Relaxed structures: Lu2SiO5

In Lu2SiO5, one Lu atom in 8 (site 2 of 2) was replaced by Na, Nb or W. All runs used one cell of 32 atoms, in which the atoms and the lattice relaxed.

Lu2SiO5 (P21/c), relaxed in r2SCAN+D3(BJ):
{"group": "P2_1/c", "cell": {"a": 8.996, "b": 6.636, "c": 6.579, "beta": 102.31}, "sites": [["Lu", "4e", 0.0318, 0.1197, 0.2307], ["Lu", "4e", 0.3586, 0.1408, 0.0176], ["O", "4e", 0.1093, 0.1206, 0.9269], ["O", "4e", 0.1146, 0.6442, 0.9823], ["O", "4e", 0.2882, 0.061, 0.3084], ["O", "4e", 0.361, 0.062, 0.6924], ["O", "4e", 0.3985, 0.7045, 0.5066], ["Si", "4e", 0.2982, 0.5958, 0.0064]]}

Na substituting for Lu (site 2 of 2) in Lu2SiO5 (P21/c), 1 in 8, spin-polarized, relaxed in HSE06:
32
Lattice="1.6886 -0.0315 -6.3809 -0.0343 -6.7505 -0.0354 -9.1116 -0.0543 0.0782" pbc="T T T"
Si -4.796 -4.188 -6.285
O 0.59 -2.443 -6.318
O 0.532 -5.983 -5.972
Lu -4.115 -1.075 -5.975
O -1.259 -3.853 -5.274
O -4.336 -3.555 -4.851
Lu -7.53 -0.946 -4.83
O -2.221 -6.311 -4.573
Lu 0.883 -4.211 -4.645
O -5.314 -0.538 -4.212
O -7.287 -2.645 -3.555
Lu -2.461 -4.186 -3.439
O -2.687 -1.944 -3.441
O -7.212 -5.846 -3.303
Si -1.856 -0.594 -3.326
O -4.652 -4.855 -3.182
Si -5.63 -6.148 -3.145
O -0.232 -0.865 -3.086
O -0.316 -4.191 -2.753
Na -5 -2.521 -2.776
O -2.157 -6.331 -2.085
Lu -8.378 -2.577 -1.685
O -5.255 -0.104 -1.658
Lu 0.018 -5.944 -1.488
O -2.986 -3.789 -1.34
O -6.197 -2.893 -0.872
O -7.955 -0.857 -0.331
Lu -3.23 -5.826 -0.248
O -5.577 -5.511 -0.091
O -8.067 -4.434 -0.09
Si -2.705 -2.753 -0.129
O -3.618 -1.433 -0.072

Na substituting for Lu (site 2 of 2) in Lu2SiO5 (P21/c), 1 in 8, spin-polarized, relaxed in r2SCAN:
32
Lattice="1.6686 -0.036 -6.3537 -0.03 -6.7346 -0.039 -9.0615 -0.0484 0.0624" pbc="T T T"
Si -4.785 -4.162 -6.265
O 0.597 -2.439 -6.32
Lu -4.097 -1.092 -5.958
O 0.513 -5.982 -5.949
O -1.249 -3.844 -5.255
O -4.303 -3.461 -4.877
Lu -7.498 -0.944 -4.824
O -2.222 -6.295 -4.565
Lu 0.884 -4.214 -4.636
O -5.3 -0.532 -4.213
O -7.239 -2.645 -3.563
Lu -2.464 -4.185 -3.44
O -2.687 -1.946 -3.43
O -7.188 -5.834 -3.272
Si -1.852 -0.598 -3.321
Si -5.601 -6.143 -3.121
O -4.627 -4.851 -3.149
O -0.225 -0.872 -3.096
Na -4.962 -2.504 -2.788
O -0.324 -4.18 -2.742
O -2.14 -6.321 -2.08
Lu -8.341 -2.565 -1.697
O -5.214 -0.138 -1.657
Lu 0.026 -5.93 -1.49
O -2.981 -3.778 -1.35
O -6.172 -2.895 -0.927
Lu -3.227 -5.809 -0.265
O -7.9 -0.847 -0.348
O -8.04 -4.415 -0.073
Si -2.681 -2.743 -0.141
O -3.587 -1.42 -0.072
O -5.548 -5.484 -0.047

Na substituting for Lu (site 2 of 2) in Lu2SiO5 (P21/c), 1 in 8, spin-polarized, relaxed in r2SCAN+D3(BJ):
32
Lattice="1.661 -0.0378 -6.3276 -0.0261 -6.7221 -0.0398 -9.0199 -0.0433 0.0622" pbc="T T T"
O 0.607 -2.439 -6.304
Si -4.763 -4.151 -6.235
O 0.512 -5.977 -5.926
Lu -4.066 -1.089 -5.915
O -1.239 -3.841 -5.239
O -4.285 -3.448 -4.849
Lu -7.465 -0.942 -4.804
O -2.23 -6.289 -4.559
Lu 0.891 -4.211 -4.622
O -5.28 -0.524 -4.188
O -7.192 -2.641 -3.548
Lu -2.456 -4.181 -3.434
O -2.688 -1.943 -3.429
Si -1.847 -0.601 -3.317
O -7.163 -5.823 -3.235
Si -5.576 -6.128 -3.096
O -4.613 -4.829 -3.134
O -0.224 -0.879 -3.1
Na -4.931 -2.488 -2.768
O -0.323 -4.17 -2.733
O -2.124 -6.31 -2.08
Lu -8.299 -2.556 -1.687
O -5.171 -0.132 -1.639
Lu 0.037 -5.921 -1.493
O -2.97 -3.767 -1.354
O -6.137 -2.883 -0.92
Lu -3.215 -5.795 -0.276
O -7.856 -0.838 -0.347
O -8.009 -4.399 -0.064
Si -2.662 -2.737 -0.147
O -3.559 -1.413 -0.071
O -5.525 -5.469 -0.044

Nb substituting for Lu (site 2 of 2) in Lu2SiO5 (P21/c), 1 in 8, spin-polarized, relaxed in HSE06:
32
Lattice="1.3646 0.0063 -6.4881 -0.048 -6.5954 -0.0041 -9.0529 -0.0657 -0.3688" pbc="T T T"
O -2.259 -1.325 -6.56
Lu -1.867 -5.657 -6.521
Si -1.354 -2.651 -6.486
O 0.26 -2.334 -6.279
O 0.274 -5.788 -6.006
O -4.77 -2.929 -5.64
Lu -7.675 -0.868 -5.377
O -1.581 -3.68 -5.212
O -5.433 -0.482 -4.861
Lu 0.621 -4.086 -4.702
O -2.323 -6.143 -4.44
O -7.297 -2.603 -4.085
O -7.333 -5.738 -3.795
Si -5.715 -6.02 -3.603
Nb -5.202 -2.403 -3.611
O -4.859 -4.655 -3.517
O -2.99 -1.941 -3.35
Lu -2.623 -4.179 -3.291
Si -2.059 -0.632 -3.254
O -0.442 -0.982 -3.065
O -0.445 -4.094 -2.765
O -5.392 -0.526 -2.44
Lu -8.373 -2.589 -2.14
O -2.286 -6.205 -1.969
O -6.1 -2.935 -1.647
Lu -0.06 -5.82 -1.501
O -2.951 -3.723 -1.186
O -7.971 -0.876 -0.849
O -7.951 -4.318 -0.612
Si -6.349 -3.985 -0.382
O -5.452 -5.318 -0.297
Lu -5.824 -0.991 -0.335

Nb substituting for Lu (site 2 of 2) in Lu2SiO5 (P21/c), 1 in 8, spin-polarized, relaxed in PBEsol:
32
Lattice="1.327 0.0067 -6.4394 -0.0624 -6.5802 -0.007 -8.979 -0.0859 -0.4031" pbc="T T T"
Lu -1.89 -5.638 -6.477
O -2.267 -1.298 -6.516
Si -1.372 -2.639 -6.45
O 0.254 -2.335 -6.261
O 0.235 -5.787 -5.955
O -4.735 -2.93 -5.62
Lu -7.636 -0.897 -5.365
O -1.592 -3.673 -5.167
O -5.412 -0.498 -4.866
Lu 0.584 -4.083 -4.672
O -2.373 -6.114 -4.422
O -7.238 -2.649 -4.102
O -7.333 -5.757 -3.768
Si -5.701 -6.017 -3.599
Nb -5.169 -2.412 -3.614
O -4.861 -4.633 -3.515
Lu -2.641 -4.171 -3.273
O -2.99 -1.949 -3.343
Si -2.054 -0.634 -3.248
O -0.424 -0.982 -3.087
O -0.473 -4.072 -2.739
O -5.313 -0.55 -2.444
Lu -8.316 -2.603 -2.159
O -2.273 -6.193 -1.949
O -6.065 -2.94 -1.677
Lu -0.073 -5.805 -1.502
O -2.978 -3.722 -1.19
O -7.904 -0.889 -0.886
O -7.92 -4.327 -0.625
Si -6.308 -4 -0.406
Lu -5.773 -1.009 -0.365
O -5.42 -5.346 -0.328

Nb substituting for Lu (site 2 of 2) in Lu2SiO5 (P21/c), 1 in 8, spin-polarized, relaxed in r2SCAN:
32
Lattice="1.3581 0.0057 -6.4473 -0.0513 -6.6008 -0.0054 -9.0155 -0.0706 -0.3678" pbc="T T T"
Lu -1.866 -5.662 -6.503
Si -1.348 -2.653 -6.469
O -2.246 -1.321 -6.53
O 0.271 -2.339 -6.286
O 0.262 -5.801 -5.967
O -4.719 -2.936 -5.587
Lu -7.66 -0.877 -5.332
O -1.564 -3.679 -5.189
O -5.425 -0.478 -4.825
Lu 0.626 -4.092 -4.686
O -2.345 -6.145 -4.436
O -7.266 -2.622 -4.063
O -7.321 -5.749 -3.729
Si -5.699 -6.027 -3.56
Nb -5.175 -2.411 -3.568
O -4.845 -4.662 -3.483
Lu -2.619 -4.183 -3.293
O -2.964 -1.947 -3.34
Si -2.042 -0.631 -3.258
O -0.418 -0.977 -3.095
O -0.452 -4.093 -2.746
O -5.34 -0.528 -2.4
Lu -8.355 -2.595 -2.117
O -2.26 -6.218 -1.965
O -6.1 -2.947 -1.629
Lu -0.05 -5.823 -1.501
O -2.971 -3.73 -1.201
O -7.935 -0.877 -0.845
O -7.941 -4.322 -0.56
Si -6.332 -3.996 -0.359
O -5.441 -5.334 -0.291
Lu -5.799 -0.996 -0.314

Nb substituting for Lu (site 2 of 2) in Lu2SiO5 (P21/c), 1 in 8, spin-polarized, relaxed in r2SCAN+D3(BJ):
32
Lattice="1.3621 0.0053 -6.4175 -0.0504 -6.5912 -0.0056 -8.9832 -0.0696 -0.3536" pbc="T T T"
Lu -1.852 -5.654 -6.487
Si -1.332 -2.65 -6.452
O -2.222 -1.317 -6.502
O 0.287 -2.338 -6.277
O 0.266 -5.797 -5.94
O -4.676 -2.933 -5.535
Lu -7.632 -0.876 -5.289
O -1.543 -3.673 -5.172
O -5.406 -0.475 -4.783
Lu 0.638 -4.088 -4.671
O -2.349 -6.138 -4.43
O -7.231 -2.62 -4.031
O -7.296 -5.742 -3.68
Si -5.674 -6.017 -3.518
Nb -5.15 -2.404 -3.527
O -4.828 -4.651 -3.449
Lu -2.607 -4.178 -3.292
O -2.947 -1.947 -3.327
Si -2.03 -0.631 -3.255
O -0.407 -0.974 -3.103
O -0.45 -4.085 -2.735
O -5.3 -0.524 -2.363
Lu -8.329 -2.589 -2.089
O -2.242 -6.21 -1.964
O -6.084 -2.942 -1.603
Lu -0.042 -5.814 -1.499
O -2.972 -3.725 -1.209
O -7.902 -0.872 -0.828
O -7.921 -4.312 -0.522
O -5.427 -5.329 -0.276
Si -6.311 -3.99 -0.334
Lu -5.776 -0.994 -0.286

W substituting for Lu (site 2 of 2) in Lu2SiO5 (P21/c), 1 in 8, spin-polarized, relaxed in HSE06:
32
Lattice="1.3289 0.0262 -6.4555 -0.0297 -6.6376 0.0201 -8.989 -0.04 -0.4035" pbc="T T T"
Lu -1.838 -5.685 -6.459
O -2.258 -1.33 -6.546
Si -1.364 -2.664 -6.437
O 0.251 -2.345 -6.221
O 0.287 -5.804 -5.931
O -4.731 -2.824 -5.581
Lu -7.654 -0.832 -5.366
O -1.58 -3.702 -5.163
O -5.569 -0.126 -5.116
Lu 0.651 -4.092 -4.664
O -2.369 -6.226 -4.403
O -7.164 -2.6 -4.034
Si -5.715 -6.016 -3.665
O -7.347 -5.726 -3.661
O -4.839 -4.661 -3.536
W -5.134 -2.534 -3.485
Lu -2.593 -4.246 -3.254
O -3.016 -1.996 -3.289
Si -2.081 -0.672 -3.245
O -0.463 -1.036 -3.112
O -0.446 -4.114 -2.741
O -5.355 -0.553 -2.61
Lu -8.328 -2.591 -2.13
O -2.238 -6.273 -1.938
O -6.032 -2.875 -1.593
Lu -0.006 -5.856 -1.501
O -2.893 -3.772 -1.16
O -7.935 -0.866 -0.934
O -7.869 -4.283 -0.582
O -5.347 -5.266 -0.35
Lu -5.796 -0.915 -0.382
Si -6.267 -3.942 -0.334

W substituting for Lu (site 2 of 2) in Lu2SiO5 (P21/c), 1 in 8, spin-polarized, relaxed in PBEsol:
32
Lattice="1.3002 0.0252 -6.4111 -0.0415 -6.6201 0.0165 -8.9297 -0.0564 -0.4286" pbc="T T T"
O -2.267 -1.305 -6.51
Lu -1.857 -5.667 -6.416
Si -1.38 -2.652 -6.402
O 0.248 -2.344 -6.199
O 0.253 -5.794 -5.88
O -4.695 -2.823 -5.557
Lu -7.626 -0.853 -5.351
O -1.588 -3.695 -5.118
O -5.562 -0.126 -5.13
Lu 0.621 -4.082 -4.632
O -2.41 -6.2 -4.386
O -7.109 -2.627 -4.04
Si -5.704 -6.013 -3.666
O -7.345 -5.732 -3.644
O -4.833 -4.645 -3.539
W -5.095 -2.54 -3.487
O -3.01 -2.007 -3.274
Lu -2.606 -4.241 -3.234
Si -2.073 -0.675 -3.235
O -0.444 -1.039 -3.125
O -0.467 -4.09 -2.714
O -5.303 -0.579 -2.613
Lu -8.276 -2.601 -2.139
O -2.226 -6.257 -1.919
O -6.005 -2.881 -1.616
Lu -0.025 -5.835 -1.49
O -2.916 -3.773 -1.161
O -7.885 -0.874 -0.963
O -7.848 -4.288 -0.588
O -5.316 -5.293 -0.388
Lu -5.755 -0.93 -0.409
Si -6.233 -3.957 -0.348

W substituting for Lu (site 2 of 2) in Lu2SiO5 (P21/c), 1 in 8, spin-polarized, relaxed in r2SCAN:
32
Lattice="1.3256 0.025 -6.4251 -0.0341 -6.6354 0.0179 -8.9615 -0.0462 -0.4006" pbc="T T T"
O -2.25 -1.326 -6.526
Lu -1.84 -5.686 -6.443
Si -1.361 -2.664 -6.424
O 0.259 -2.347 -6.223
O 0.275 -5.806 -5.897
O -4.688 -2.832 -5.543
Lu -7.645 -0.842 -5.332
O -1.572 -3.697 -5.143
O -5.563 -0.135 -5.085
Lu 0.649 -4.091 -4.645
O -2.387 -6.223 -4.4
O -7.136 -2.611 -4.016
Si -5.704 -6.02 -3.634
O -7.336 -5.726 -3.617
O -4.827 -4.666 -3.518
W -5.105 -2.535 -3.459
Lu -2.594 -4.247 -3.253
O -2.993 -1.998 -3.278
Si -2.065 -0.671 -3.246
O -0.443 -1.033 -3.135
O -0.454 -4.105 -2.725
O -5.32 -0.556 -2.576
Lu -8.309 -2.595 -2.112
O -2.22 -6.277 -1.934
O -6.032 -2.885 -1.582
Lu -0.007 -5.848 -1.493
O -2.91 -3.777 -1.169
O -7.91 -0.866 -0.931
O -7.862 -4.287 -0.546
O -5.34 -5.281 -0.35
Lu -5.777 -0.922 -0.369
Si -6.253 -3.952 -0.32

W substituting for Lu (site 2 of 2) in Lu2SiO5 (P21/c), 1 in 8, spin-polarized, relaxed in r2SCAN+D3(BJ):
32
Lattice="1.3302 0.0245 -6.3984 -0.0331 -6.6238 0.0175 -8.934 -0.0449 -0.3868" pbc="T T T"
O -2.23 -1.321 -6.504
Lu -1.827 -5.676 -6.427
Si -1.347 -2.659 -6.407
O 0.272 -2.344 -6.213
O 0.279 -5.799 -5.871
O -4.653 -2.827 -5.498
Lu -7.618 -0.841 -5.292
O -1.554 -3.69 -5.127
O -5.543 -0.132 -5.047
Lu 0.66 -4.084 -4.63
O -2.391 -6.215 -4.393
O -7.107 -2.605 -3.986
Si -5.68 -6.008 -3.598
O -7.31 -5.714 -3.58
O -4.808 -4.654 -3.488
W -5.081 -2.529 -3.424
Lu -2.582 -4.242 -3.251
O -2.975 -1.999 -3.263
Si -2.053 -0.671 -3.241
O -0.432 -1.03 -3.138
O -0.45 -4.097 -2.714
O -5.29 -0.553 -2.542
Lu -8.286 -2.588 -2.087
O -2.205 -6.266 -1.932
O -6.019 -2.88 -1.559
Lu -0.003 -5.836 -1.485
O -2.91 -3.772 -1.175
O -7.883 -0.861 -0.914
O -7.845 -4.276 -0.513
O -5.328 -5.274 -0.34
Si -6.236 -3.945 -0.297
Lu -5.757 -0.92 -0.345
